Relaxed structures: AgAl7

In AgAl7, every Ag atom was replaced by Cu, Ru or Ir. Each began in the structure of AgAl7, and the atoms and the lattice relaxed within its symmetry.

AgAl7 (Pmmm), relaxed in r2SCAN (our DFT code):
{"group": "Pmmm", "cell": {"a": 2.842, "b": 3.995, "c": 11.399}, "sites": [["Ag", "1a", 0, 0, 0], ["Al", "1c", 0, 0, 0.5], ["Al", "2q", 0, 0, 0.2526], ["Al", "2t", 0.5, 0.5, 0.1276], ["Al", "2t", 0.5, 0.5, 0.3751]]}

AgAl7 (Pmmm), relaxed in PBEsol (our DFT code):
{"group": "Pmmm", "cell": {"a": 2.851, "b": 4.007, "c": 11.406}, "sites": [["Ag", "1a", 0, 0, 0], ["Al", "1c", 0, 0, 0.5], ["Al", "2q", 0, 0, 0.2517], ["Al", "2t", 0.5, 0.5, 0.1257], ["Al", "2t", 0.5, 0.5, 0.3745]]}

AgAl7 (Pmmm), relaxed in LDA (VASP):
{"group": "Pmmm", "cell": {"a": 2.832, "b": 3.981, "c": 11.324}, "sites": [["Ag", "1a", 0, 0, 0], ["Al", "1c", 0, 0, 0.5], ["Al", "2q", 0, 0, 0.2513], ["Al", "2t", 0.5, 0.5, 0.1251], ["Al", "2t", 0.5, 0.5, 0.3743]]}

AgAl7 (Pmmm), relaxed in GAM (VASP):
{"group": "Pmmm", "cell": {"a": 2.821, "b": 3.951, "c": 11.348}, "sites": [["Ag", "1a", 0, 0, 0], ["Al", "1c", 0, 0, 0.5], ["Al", "2q", 0, 0, 0.2548], ["Al", "2t", 0.5, 0.5, 0.1313], ["Al", "2t", 0.5, 0.5, 0.3768]]}

AgAl7 (Pmmm), relaxed in r2SCAN+SOC (our DFT code):
{"group": "Pmmm", "cell": {"a": 2.838, "b": 4.006, "c": 11.379}, "sites": [["Ag", "1a", 0, 0, 0], ["Al", "1c", 0, 0, 0.5], ["Al", "2q", 0, 0, 0.2528], ["Al", "2t", 0.5, 0.5, 0.1275], ["Al", "2t", 0.5, 0.5, 0.3753]]}

AgAl7 (Pmmm), relaxed in HSE12s (our DFT code):
{"group": "Pmmm", "cell": {"a": 2.875, "b": 4.04, "c": 11.381}, "sites": [["Ag", "1a", 0, 0, 0], ["Al", "1c", 0, 0, 0.5], ["Al", "2q", 0, 0, 0.2522], ["Al", "2t", 0.5, 0.5, 0.128], ["Al", "2t", 0.5, 0.5, 0.374]]}

AgAl7 (Pmmm), relaxed in HSE06 (our DFT code):
{"group": "Pmmm", "cell": {"a": 2.877, "b": 4.041, "c": 11.373}, "sites": [["Ag", "1a", 0, 0, 0], ["Al", "1c", 0, 0, 0.5], ["Al", "2q", 0, 0, 0.2518], ["Al", "2t", 0.5, 0.5, 0.1273], ["Al", "2t", 0.5, 0.5, 0.3735]]}

CuAl7 (Pmmm), relaxed in r2SCAN (our DFT code):
{"group": "Pmmm", "cell": {"a": 2.818, "b": 3.884, "c": 11.187}, "sites": [["Al", "1c", 0, 0, 0.5], ["Al", "2q", 0, 0, 0.243], ["Al", "2t", 0.5, 0.5, 0.1174], ["Al", "2t", 0.5, 0.5, 0.371], ["Cu", "1a", 0, 0, 0]]}

CuAl7 (Pmmm), relaxed in LDA (VASP):
{"group": "Pmmm", "cell": {"a": 2.801, "b": 3.861, "c": 11.206}, "sites": [["Al", "1c", 0, 0, 0.5], ["Al", "2q", 0, 0, 0.2416], ["Al", "2t", 0.5, 0.5, 0.1161], ["Al", "2t", 0.5, 0.5, 0.3703], ["Cu", "1a", 0, 0, 0]]}

CuAl7 (Pmmm), relaxed in GAM (VASP):
{"group": "Pmmm", "cell": {"a": 2.792, "b": 3.865, "c": 11.117}, "sites": [["Al", "1c", 0, 0, 0.5], ["Al", "2q", 0, 0, 0.246], ["Al", "2t", 0.5, 0.5, 0.1202], ["Al", "2t", 0.5, 0.5, 0.3728], ["Cu", "1a", 0, 0, 0]]}

CuAl7 (Pmmm), relaxed in r2SCAN+SOC (our DFT code):
{"group": "Pmmm", "cell": {"a": 2.812, "b": 3.89, "c": 11.196}, "sites": [["Al", "1c", 0, 0, 0.5], ["Al", "2q", 0, 0, 0.2429], ["Al", "2t", 0.5, 0.5, 0.1174], ["Al", "2t", 0.5, 0.5, 0.3709], ["Cu", "1a", 0, 0, 0]]}

CuAl7 (Pmmm), relaxed in HSE12s (our DFT code):
{"group": "Pmmm", "cell": {"a": 2.858, "b": 3.944, "c": 11.149}, "sites": [["Al", "1c", 0, 0, 0.5], ["Al", "2q", 0, 0, 0.2434], ["Al", "2t", 0.5, 0.5, 0.1187], ["Al", "2t", 0.5, 0.5, 0.3718], ["Cu", "1a", 0, 0, 0]]}

CuAl7 (Pmmm), relaxed in HSE06 (our DFT code):
{"group": "Pmmm", "cell": {"a": 2.859, "b": 3.94, "c": 11.148}, "sites": [["Al", "1c", 0, 0, 0.5], ["Al", "2q", 0, 0, 0.243], ["Al", "2t", 0.5, 0.5, 0.1182], ["Al", "2t", 0.5, 0.5, 0.3714], ["Cu", "1a", 0, 0, 0]]}

RuAl7 (Pmmm), relaxed in PBEsol (our DFT code):
{"group": "Pmmm", "cell": {"a": 2.933, "b": 3.742, "c": 11.106}, "sites": [["Al", "1c", 0, 0, 0.5], ["Al", "2q", 0, 0, 0.2383], ["Al", "2t", 0.5, 0.5, 0.1125], ["Al", "2t", 0.5, 0.5, 0.367], ["Ru", "1a", 0, 0, 0]]}

RuAl7 (Pmmm), relaxed in LDA (VASP):
{"group": "Pmmm", "cell": {"a": 2.92, "b": 3.726, "c": 11.007}, "sites": [["Al", "1c", 0, 0, 0.5], ["Al", "2q", 0, 0, 0.2387], ["Al", "2t", 0.5, 0.5, 0.1128], ["Al", "2t", 0.5, 0.5, 0.3673], ["Ru", "1a", 0, 0, 0]]}

RuAl7 (Pmmm), relaxed in GAM (VASP):
{"group": "Pmmm", "cell": {"a": 2.901, "b": 3.715, "c": 10.997}, "sites": [["Al", "1c", 0, 0, 0.5], ["Al", "2q", 0, 0, 0.2431], ["Al", "2t", 0.5, 0.5, 0.1164], ["Al", "2t", 0.5, 0.5, 0.3705], ["Ru", "1a", 0, 0, 0]]}

RuAl7 (Pmmm), relaxed in r2SCAN+SOC (our DFT code):
{"group": "Pmmm", "cell": {"a": 2.929, "b": 3.756, "c": 11.015}, "sites": [["Al", "1c", 0, 0, 0.5], ["Al", "2q", 0, 0, 0.2399], ["Al", "2t", 0.5, 0.5, 0.1136], ["Al", "2t", 0.5, 0.5, 0.3686], ["Ru", "1a", 0, 0, 0]]}

RuAl7 (Pmmm), relaxed in HSE12s (our DFT code):
{"group": "Pmmm", "cell": {"a": 2.905, "b": 3.797, "c": 11.027}, "sites": [["Al", "1c", 0, 0, 0.5], ["Al", "2q", 0, 0, 0.2374], ["Al", "2t", 0.5, 0.5, 0.1117], ["Al", "2t", 0.5, 0.5, 0.3677], ["Ru", "1a", 0, 0, 0]]}

RuAl7 (Pmmm), relaxed in HSE06 (our DFT code):
{"group": "Pmmm", "cell": {"a": 2.911, "b": 3.797, "c": 11.064}, "sites": [["Al", "1c", 0, 0, 0.5], ["Al", "2q", 0, 0, 0.2373], ["Al", "2t", 0.5, 0.5, 0.1117], ["Al", "2t", 0.5, 0.5, 0.3673], ["Ru", "1a", 0, 0, 0]]}

IrAl7 (Pmmm), relaxed in PBEsol (our DFT code):
{"group": "Pmmm", "cell": {"a": 2.859, "b": 3.832, "c": 11.113}, "sites": [["Al", "1c", 0, 0, 0.5], ["Al", "2q", 0, 0, 0.2402], ["Al", "2t", 0.5, 0.5, 0.1149], ["Al", "2t", 0.5, 0.5, 0.3667], ["Ir", "1a", 0, 0, 0]]}

IrAl7 (Pmmm), relaxed in LDA (VASP):
{"group": "Pmmm", "cell": {"a": 2.845, "b": 3.811, "c": 11.051}, "sites": [["Al", "1c", 0, 0, 0.5], ["Al", "2q", 0, 0, 0.2404], ["Al", "2t", 0.5, 0.5, 0.1149], ["Al", "2t", 0.5, 0.5, 0.3665], ["Ir", "1a", 0, 0, 0]]}

IrAl7 (Pmmm), relaxed in GAM (VASP):
{"group": "Pmmm", "cell": {"a": 2.834, "b": 3.795, "c": 11.031}, "sites": [["Al", "1c", 0, 0, 0.5], ["Al", "2q", 0, 0, 0.2438], ["Al", "2t", 0.5, 0.5, 0.1183], ["Al", "2t", 0.5, 0.5, 0.3699], ["Ir", "1a", 0, 0, 0]]}

IrAl7 (Pmmm), relaxed in r2SCAN+SOC (our DFT code):
{"group": "Pmmm", "cell": {"a": 2.856, "b": 3.827, "c": 11.079}, "sites": [["Al", "1c", 0, 0, 0.5], ["Al", "2q", 0, 0, 0.241], ["Al", "2t", 0.5, 0.5, 0.1154], ["Al", "2t", 0.5, 0.5, 0.3674], ["Ir", "1a", 0, 0, 0]]}

IrAl7 (Pmmm), relaxed in HSE12s (our DFT code):
{"group": "Pmmm", "cell": {"a": 2.862, "b": 3.841, "c": 11.046}, "sites": [["Al", "1c", 0, 0, 0.5], ["Al", "2q", 0, 0, 0.2404], ["Al", "2t", 0.5, 0.5, 0.1147], ["Al", "2t", 0.5, 0.5, 0.3666], ["Ir", "1a", 0, 0, 0]]}

IrAl7 (Pmmm), relaxed in HSE06 (our DFT code):
{"group": "Pmmm", "cell": {"a": 2.867, "b": 3.843, "c": 11.07}, "sites": [["Al", "1c", 0, 0, 0.5], ["Al", "2q", 0, 0, 0.2404], ["Al", "2t", 0.5, 0.5, 0.1148], ["Al", "2t", 0.5, 0.5, 0.3664], ["Ir", "1a", 0, 0, 0]]}

CuAl7 (Pmmm), held on the lattice of AgAl7, relaxed in r2SCAN (our DFT code):
{"group": "Pmmm", "cell": {"a": 2.841, "b": 3.995, "c": 11.399}, "sites": [["Al", "1c", 0, 0, 0.5], ["Al", "2q", 0, 0, 0.2421], ["Al", "2t", 0.5, 0.5, 0.1169], ["Al", "2t", 0.5, 0.5, 0.3707], ["Cu", "1a", 0, 0, 0]]}

CuAl7 (Pmmm), held on the lattice of AgAl7, relaxed in PBEsol (our DFT code):
{"group": "Pmmm", "cell": {"a": 2.85, "b": 4.008, "c": 11.405}, "sites": [["Al", "1c", 0, 0, 0.5], ["Al", "2q", 0, 0, 0.241], ["Al", "2t", 0.5, 0.5, 0.1162], ["Al", "2t", 0.5, 0.5, 0.3702], ["Cu", "1a", 0, 0, 0]]}

CuAl7 (Pmmm), held on the lattice of AgAl7, relaxed in LDA (VASP):
{"group": "Pmmm", "cell": {"a": 2.831, "b": 3.982, "c": 11.324}, "sites": [["Al", "1c", 0, 0, 0.5], ["Al", "2q", 0, 0, 0.2403], ["Al", "2t", 0.5, 0.5, 0.1159], ["Al", "2t", 0.5, 0.5, 0.37], ["Cu", "1a", 0, 0, 0]]}

CuAl7 (Pmmm), held on the lattice of AgAl7, relaxed in GAM (VASP):
{"group": "Pmmm", "cell": {"a": 2.821, "b": 3.951, "c": 11.348}, "sites": [["Al", "1c", 0, 0, 0.5], ["Al", "2q", 0, 0, 0.2461], ["Al", "2t", 0.5, 0.5, 0.1202], ["Al", "2t", 0.5, 0.5, 0.3728], ["Cu", "1a", 0, 0, 0]]}

CuAl7 (Pmmm), held on the lattice of AgAl7, relaxed in r2SCAN+SOC (our DFT code):
{"group": "Pmmm", "cell": {"a": 2.838, "b": 4.006, "c": 11.379}, "sites": [["Al", "1c", 0, 0, 0.5], ["Al", "2q", 0, 0, 0.2421], ["Al", "2t", 0.5, 0.5, 0.1171], ["Al", "2t", 0.5, 0.5, 0.3707], ["Cu", "1a", 0, 0, 0]]}

CuAl7 (Pmmm), held on the lattice of AgAl7, relaxed in HSE12s (our DFT code):
{"group": "Pmmm", "cell": {"a": 2.874, "b": 4.04, "c": 11.382}, "sites": [["Al", "1c", 0, 0, 0.5], ["Al", "2q", 0, 0, 0.2425], ["Al", "2t", 0.5, 0.5, 0.1186], ["Al", "2t", 0.5, 0.5, 0.3707], ["Cu", "1a", 0, 0, 0]]}

CuAl7 (Pmmm), held on the lattice of AgAl7, relaxed in HSE06 (our DFT code):
{"group": "Pmmm", "cell": {"a": 2.877, "b": 4.041, "c": 11.375}, "sites": [["Al", "1c", 0, 0, 0.5], ["Al", "2q", 0, 0, 0.2419], ["Al", "2t", 0.5, 0.5, 0.1181], ["Al", "2t", 0.5, 0.5, 0.3701], ["Cu", "1a", 0, 0, 0]]}
